Computed properties of Hg10SSe8Te (Cm)

Hg10SSe8Te was built from Zn10SSe8Te (Cm; itself made from Zn5Se4Te by substitution) by replacing Zn by Hg.

VASP relaxed the cell in PBEsol, with PBE PAW potentials (S, Se, Te, Hg), a 450 eV cutoff, Gaussian smearing of 0.02 eV. A copy was also relaxed with the machine-learned potential PET-MAD-S 1.6.

Computing times, on virtual CPUs of a shared server
Method | k-points | One run
PBEsol (VASP) | 5×3×5 | 2.8 min on 8 CPUs
HSE06 (VASP) | 3×2×3 | 20 min on 16 CPUs
PET-MAD-S 1.6 | n/a | under 1 s on 1 CPU
One run is the wall time to compute the 20-atom cell from scratch, at fixed geometry with those k-points, plus any analysis of its bands, orbitals and charges, which differs between methods.

The formation energy's elemental references include the S8 molecule.

data_Hg10SSe8Te
_symmetry_space_group_name_H-M 'Cm'
_symmetry_Int_Tables_number 8
_cell_length_a 30.932
_cell_length_b 4.365
_cell_length_c 8.729
_cell_angle_alpha 90
_cell_angle_beta 98.09
_cell_angle_gamma 90
loop_
_atom_site_label
_atom_site_fract_x
_atom_site_fract_y
_atom_site_fract_z
S1 0.75 0 0.125
Hg1 0.1938 0 0.5953
Hg2 0.8008 0 0.9161
Hg3 0.3976 0 0.6981
Hg4 0.9986 0 0.9936
Hg5 0.6002 0 0.8053
Hg6 0.2046 0 0.1028
Hg7 0.8004 0 0.385
Hg8 0.4032 0 0.2028
Hg9 0.0013 0 0.5055
Hg10 0.5989 0 0.2952
Se1 0.351 0 0.9329
Se2 0.9483 0 0.7213
Se3 0.5514 0 0.5277
Se4 0.1499 0 0.8343
Se5 0.3504 0 0.4182
Se6 0.9523 0 0.2283
Se7 0.5483 0 0.0227
Se8 0.149 0 0.3145
Te1 0.7501 0 0.6255

At 0 K, PET-MAD-S 1.6 finds no imaginary vibration in a supercell of 40 atoms.

Formation energy (eV/atom): PBEsol gives −0.184, PET-MAD-S 1.6 gives −0.246
Volume per atom (Å³): PBEsol gives 29.17, PET-MAD-S 1.6 gives 29.94
Bulk modulus (GPa): PET-MAD-S 1.6 gives 45

It has no band gap in PBEsol.